Relaxed structures: YScNi4Ga2

In YScNi4Ga2, every Sc atom was replaced by Ti, La or Hf. Each began in the structure of YScNi4Ga2, and the atoms and the lattice relaxed within its symmetry.

YScNi4Ga2 (P-6m2), relaxed in PBEsol (our DFT code):
{"group": "P-6m2", "cell": {"a": 4.068, "c": 8.328}, "sites": [["Ga", "2h", "1/3", "2/3", 0.2643], ["Ni", "2g", 0, 0, 0.1925], ["Ni", "2i", "2/3", "1/3", 0.3358], ["Sc", "1b", 0, 0, 0.5], ["Y", "1e", "2/3", "1/3", 0]]}

YScNi4Ga2 (P-6m2), relaxed in AM05 (VASP):
{"group": "P-6m2", "cell": {"a": 4.069, "c": 8.319}, "sites": [["Ga", "2h", "1/3", "2/3", 0.2646], ["Ni", "2g", 0, 0, 0.1922], ["Ni", "2i", "2/3", "1/3", 0.335], ["Sc", "1b", 0, 0, 0.5], ["Y", "1e", "2/3", "1/3", 0]]}

YScNi4Ga2 (P-6m2), relaxed in SOGGA (VASP):
{"group": "P-6m2", "cell": {"a": 4.061, "c": 8.292}, "sites": [["Ga", "2h", "1/3", "2/3", 0.2645], ["Ni", "2g", 0, 0, 0.1914], ["Ni", "2i", "2/3", "1/3", 0.3353], ["Sc", "1b", 0, 0, 0.5], ["Y", "1e", "2/3", "1/3", 0]]}

YScNi4Ga2 (P-6m2), relaxed in r2SCAN+rVV10 (our DFT code):
{"group": "P-6m2", "cell": {"a": 4.069, "c": 8.41}, "sites": [["Ga", "2h", "1/3", "2/3", 0.264], ["Ni", "2g", 0, 0, 0.1948], ["Ni", "2i", "2/3", "1/3", 0.3349], ["Sc", "1b", 0, 0, 0.5], ["Y", "1e", "2/3", "1/3", 0]]}

YScNi4Ga2 (P-6m2), relaxed in HSE06 (our DFT code):
{"group": "P-6m2", "cell": {"a": 4.103, "c": 8.404}, "sites": [["Ga", "2h", "1/3", "2/3", 0.2651], ["Ni", "2g", 0, 0, 0.1946], ["Ni", "2i", "2/3", "1/3", 0.3331], ["Sc", "1b", 0, 0, 0.5], ["Y", "1e", "2/3", "1/3", 0]]}

YScNi4Ga2 (P-6m2), relaxed in HISS+SOC (our DFT code):
{"group": "P-6m2", "cell": {"a": 4.093, "c": 8.38}, "sites": [["Ga", "2h", "1/3", "2/3", 0.2654], ["Ni", "2g", 0, 0, 0.1955], ["Ni", "2i", "2/3", "1/3", 0.3313], ["Sc", "1b", 0, 0, 0.5], ["Y", "1e", "2/3", "1/3", 0]]}

YTiNi4Ga2 (P-6m2), relaxed in PBEsol (our DFT code):
{"group": "P-6m2", "cell": {"a": 4.037, "c": 8.114}, "sites": [["Ga", "2h", "1/3", "2/3", 0.2744], ["Ni", "2g", 0, 0, 0.1967], ["Ni", "2i", "2/3", "1/3", 0.3495], ["Ti", "1b", 0, 0, 0.5], ["Y", "1e", "2/3", "1/3", 0]]}

YTiNi4Ga2 (P-6m2), relaxed in AM05 (VASP):
{"group": "P-6m2", "cell": {"a": 4.037, "c": 8.092}, "sites": [["Ga", "2h", "1/3", "2/3", 0.276], ["Ni", "2g", 0, 0, 0.1965], ["Ni", "2i", "2/3", "1/3", 0.3491], ["Ti", "1b", 0, 0, 0.5], ["Y", "1e", "2/3", "1/3", 0]]}

YTiNi4Ga2 (P-6m2), relaxed in SOGGA (VASP):
{"group": "P-6m2", "cell": {"a": 4.03, "c": 8.071}, "sites": [["Ga", "2h", "1/3", "2/3", 0.2757], ["Ni", "2g", 0, 0, 0.1959], ["Ni", "2i", "2/3", "1/3", 0.349], ["Ti", "1b", 0, 0, 0.5], ["Y", "1e", "2/3", "1/3", 0]]}

YTiNi4Ga2 (P-6m2), relaxed in r2SCAN+rVV10 (our DFT code):
{"group": "P-6m2", "cell": {"a": 4.037, "c": 8.176}, "sites": [["Ga", "2h", "1/3", "2/3", 0.2733], ["Ni", "2g", 0, 0, 0.1987], ["Ni", "2i", "2/3", "1/3", 0.3502], ["Ti", "1b", 0, 0, 0.5], ["Y", "1e", "2/3", "1/3", 0]]}

YTiNi4Ga2 (P-6m2), relaxed in HSE06 (our DFT code):
{"group": "P-6m2", "cell": {"a": 4.067, "c": 8.14}, "sites": [["Ga", "2h", "1/3", "2/3", 0.2773], ["Ni", "2g", 0, 0, 0.1988], ["Ni", "2i", "2/3", "1/3", 0.3478], ["Ti", "1b", 0, 0, 0.5], ["Y", "1e", "2/3", "1/3", 0]]}

YTiNi4Ga2 (P-6m2), relaxed in HISS+SOC (our DFT code):
{"group": "P-6m2", "cell": {"a": 4.054, "c": 8.099}, "sites": [["Ga", "2h", "1/3", "2/3", 0.2792], ["Ni", "2g", 0, 0, 0.1998], ["Ni", "2i", "2/3", "1/3", 0.3468], ["Ti", "1b", 0, 0, 0.5], ["Y", "1e", "2/3", "1/3", 0]]}

YLaNi4Ga2 (P-6m2), relaxed in AM05 (VASP):
{"group": "P-6m2", "cell": {"a": 4.122, "c": 9.096}, "sites": [["Ga", "2h", "1/3", "2/3", 0.2365], ["La", "1b", 0, 0, 0.5], ["Ni", "2g", 0, 0, 0.1882], ["Ni", "2i", "2/3", "1/3", 0.2959], ["Y", "1e", "2/3", "1/3", 0]]}

YLaNi4Ga2 (P-6m2), relaxed in SOGGA (VASP):
{"group": "P-6m2", "cell": {"a": 4.113, "c": 9.045}, "sites": [["Ga", "2h", "1/3", "2/3", 0.2366], ["La", "1b", 0, 0, 0.5], ["Ni", "2g", 0, 0, 0.1876], ["Ni", "2i", "2/3", "1/3", 0.2971], ["Y", "1e", "2/3", "1/3", 0]]}

YLaNi4Ga2 (P-6m2), relaxed in r2SCAN+rVV10 (our DFT code):
{"group": "P-6m2", "cell": {"a": 4.124, "c": 9.265}, "sites": [["Ga", "2h", "1/3", "2/3", 0.237], ["La", "1b", 0, 0, 0.5], ["Ni", "2g", 0, 0, 0.1908], ["Ni", "2i", "2/3", "1/3", 0.2918], ["Y", "1e", "2/3", "1/3", 0]]}

YLaNi4Ga2 (P-6m2), relaxed in HISS+SOC (our DFT code):
{"group": "P-6m2", "cell": {"a": 4.167, "c": 9.069}, "sites": [["Ga", "2h", "1/3", "2/3", 0.2367], ["La", "1b", 0, 0, 0.5], ["Ni", "2g", 0, 0, 0.1874], ["Ni", "2i", "2/3", "1/3", 0.2949], ["Y", "1e", "2/3", "1/3", 0]]}

YHfNi4Ga2 (P-6m2), relaxed in PBEsol (our DFT code):
{"group": "P-6m2", "cell": {"a": 4.064, "c": 8.312}, "sites": [["Ga", "2h", "1/3", "2/3", 0.2613], ["Hf", "1b", 0, 0, 0.5], ["Ni", "2g", 0, 0, 0.1894], ["Ni", "2i", "2/3", "1/3", 0.344], ["Y", "1e", "2/3", "1/3", 0]]}

YHfNi4Ga2 (P-6m2), relaxed in AM05 (VASP):
{"group": "P-6m2", "cell": {"a": 4.062, "c": 8.288}, "sites": [["Ga", "2h", "1/3", "2/3", 0.2626], ["Hf", "1b", 0, 0, 0.5], ["Ni", "2g", 0, 0, 0.1898], ["Ni", "2i", "2/3", "1/3", 0.344], ["Y", "1e", "2/3", "1/3", 0]]}

YHfNi4Ga2 (P-6m2), relaxed in SOGGA (VASP):
{"group": "P-6m2", "cell": {"a": 4.054, "c": 8.266}, "sites": [["Ga", "2h", "1/3", "2/3", 0.2623], ["Hf", "1b", 0, 0, 0.5], ["Ni", "2g", 0, 0, 0.1891], ["Ni", "2i", "2/3", "1/3", 0.3437], ["Y", "1e", "2/3", "1/3", 0]]}

YHfNi4Ga2 (P-6m2), relaxed in r2SCAN+rVV10 (our DFT code):
{"group": "P-6m2", "cell": {"a": 4.062, "c": 8.38}, "sites": [["Ga", "2h", "1/3", "2/3", 0.2613], ["Hf", "1b", 0, 0, 0.5], ["Ni", "2g", 0, 0, 0.1915], ["Ni", "2i", "2/3", "1/3", 0.3443], ["Y", "1e", "2/3", "1/3", 0]]}

YHfNi4Ga2 (P-6m2), relaxed in HSE06 (our DFT code):
{"group": "P-6m2", "cell": {"a": 4.093, "c": 8.37}, "sites": [["Ga", "2h", "1/3", "2/3", 0.2624], ["Hf", "1b", 0, 0, 0.5], ["Ni", "2g", 0, 0, 0.1912], ["Ni", "2i", "2/3", "1/3", 0.3417], ["Y", "1e", "2/3", "1/3", 0]]}

YHfNi4Ga2 (P-6m2), relaxed in HISS+SOC (our DFT code):
{"group": "P-6m2", "cell": {"a": 4.08, "c": 8.337}, "sites": [["Ga", "2h", "1/3", "2/3", 0.2634], ["Hf", "1b", 0, 0, 0.5], ["Ni", "2g", 0, 0, 0.1922], ["Ni", "2i", "2/3", "1/3", 0.3406], ["Y", "1e", "2/3", "1/3", 0]]}

YTiNi4Ga2 (P-6m2), held on the lattice of YScNi4Ga2, relaxed in r2SCAN (our DFT code):
{"group": "P-6m2", "cell": {"a": 4.081, "c": 8.462}, "sites": [["Ga", "2h", "1/3", "2/3", 0.2733], ["Ni", "2g", 0, 0, 0.2061], ["Ni", "2i", "2/3", "1/3", 0.3518], ["Ti", "1b", 0, 0, 0.5], ["Y", "1e", "2/3", "1/3", 0]]}

YTiNi4Ga2 (P-6m2), held on the lattice of YScNi4Ga2, relaxed in PBEsol (our DFT code):
{"group": "P-6m2", "cell": {"a": 4.068, "c": 8.328}, "sites": [["Ga", "2h", "1/3", "2/3", 0.2748], ["Ni", "2g", 0, 0, 0.2023], ["Ni", "2i", "2/3", "1/3", 0.3507], ["Ti", "1b", 0, 0, 0.5], ["Y", "1e", "2/3", "1/3", 0]]}

YTiNi4Ga2 (P-6m2), held on the lattice of YScNi4Ga2, relaxed in AM05 (VASP):
{"group": "P-6m2", "cell": {"a": 4.07, "c": 8.317}, "sites": [["Ga", "2h", "1/3", "2/3", 0.2764], ["Ni", "2g", 0, 0, 0.2023], ["Ni", "2i", "2/3", "1/3", 0.3502], ["Ti", "1b", 0, 0, 0.5], ["Y", "1e", "2/3", "1/3", 0]]}

YTiNi4Ga2 (P-6m2), held on the lattice of YScNi4Ga2, relaxed in SOGGA (VASP):
{"group": "P-6m2", "cell": {"a": 4.061, "c": 8.29}, "sites": [["Ga", "2h", "1/3", "2/3", 0.2761], ["Ni", "2g", 0, 0, 0.2016], ["Ni", "2i", "2/3", "1/3", 0.3501], ["Ti", "1b", 0, 0, 0.5], ["Y", "1e", "2/3", "1/3", 0]]}

YTiNi4Ga2 (P-6m2), held on the lattice of YScNi4Ga2, relaxed in r2SCAN+rVV10 (our DFT code):
{"group": "P-6m2", "cell": {"a": 4.069, "c": 8.409}, "sites": [["Ga", "2h", "1/3", "2/3", 0.2734], ["Ni", "2g", 0, 0, 0.2046], ["Ni", "2i", "2/3", "1/3", 0.3516], ["Ti", "1b", 0, 0, 0.5], ["Y", "1e", "2/3", "1/3", 0]]}

YTiNi4Ga2 (P-6m2), held on the lattice of YScNi4Ga2, relaxed in HSE06 (our DFT code):
{"group": "P-6m2", "cell": {"a": 4.104, "c": 8.403}, "sites": [["Ga", "2h", "1/3", "2/3", 0.2781], ["Ni", "2g", 0, 0, 0.2053], ["Ni", "2i", "2/3", "1/3", 0.3493], ["Ti", "1b", 0, 0, 0.5], ["Y", "1e", "2/3", "1/3", 0]]}

YTiNi4Ga2 (P-6m2), held on the lattice of YScNi4Ga2, relaxed in HISS+SOC (our DFT code):
{"group": "P-6m2", "cell": {"a": 4.093, "c": 8.379}, "sites": [["Ga", "2h", "1/3", "2/3", 0.2803], ["Ni", "2g", 0, 0, 0.2067], ["Ni", "2i", "2/3", "1/3", 0.3483], ["Ti", "1b", 0, 0, 0.5], ["Y", "1e", "2/3", "1/3", 0]]}
